Relaxed structures: PdCu

In PdCu, a fraction x of the Pd atoms was replaced by Pt. Every composition used one cell of 8 atoms with 4 of these sites, and the atoms and the lattice relaxed.

PdCu (Pm-3m), relaxed in r2SCAN+SOC:
{"group": "Pm-3m", "cell": {"a": 2.98}, "sites": [["Cu", "1b", 0.5, 0.5, 0.5], ["Pd", "1a", 0, 0, 0]]}

Pd3PtCu4 (Im-3m), relaxed in PBEsol:
{"group": "Im-3m", "cell": {"a": 5.931}, "sites": [["Cu", "8c", 0.25, 0.25, 0.25], ["Pd", "6b", 0, 0, 0.5], ["Pt", "2a", 0, 0, 0]]}

Pd3PtCu4 (Im-3m), relaxed in r2SCAN+SOC:
{"group": "Im-3m", "cell": {"a": 5.964}, "sites": [["Cu", "8c", 0.25, 0.25, 0.25], ["Pd", "6b", 0, 0, 0.5], ["Pt", "2a", 0, 0, 0]]}

PdPtCu2 (P4/mmm), relaxed in r2SCAN:
{"group": "P4/mmm", "cell": {"a": 4.273, "c": 2.915}, "sites": [["Cu", "2e", 0, 0.5, 0.5], ["Pd", "1c", 0.5, 0.5, 0], ["Pt", "1a", 0, 0, 0]]}

PdPtCu2 (P4/mmm), relaxed in PBEsol:
{"group": "P4/mmm", "cell": {"a": 4.248, "c": 2.899}, "sites": [["Cu", "2e", 0, 0.5, 0.5], ["Pd", "1c", 0.5, 0.5, 0], ["Pt", "1a", 0, 0, 0]]}

PdPtCu2 (P4/mmm), relaxed in r2SCAN+SOC:
{"group": "P4/mmm", "cell": {"a": 4.261, "c": 2.928}, "sites": [["Cu", "2e", 0, 0.5, 0.5], ["Pd", "1c", 0.5, 0.5, 0], ["Pt", "1a", 0, 0, 0]]}

PdPt3Cu4 (Im-3m), relaxed in PBEsol:
{"group": "Im-3m", "cell": {"a": 5.944}, "sites": [["Cu", "8c", 0.25, 0.25, 0.25], ["Pd", "2a", 0, 0, 0], ["Pt", "6b", 0, 0, 0.5]]}

PdPt3Cu4 (Im-3m), relaxed in r2SCAN+SOC:
{"group": "Im-3m", "cell": {"a": 5.973}, "sites": [["Cu", "8c", 0.25, 0.25, 0.25], ["Pd", "2a", 0, 0, 0], ["Pt", "6b", 0, 0, 0.5]]}

PtCu (Pm-3m), relaxed in r2SCAN+SOC:
{"group": "Pm-3m", "cell": {"a": 2.99}, "sites": [["Cu", "1b", 0.5, 0.5, 0.5], ["Pt", "1a", 0, 0, 0]]}
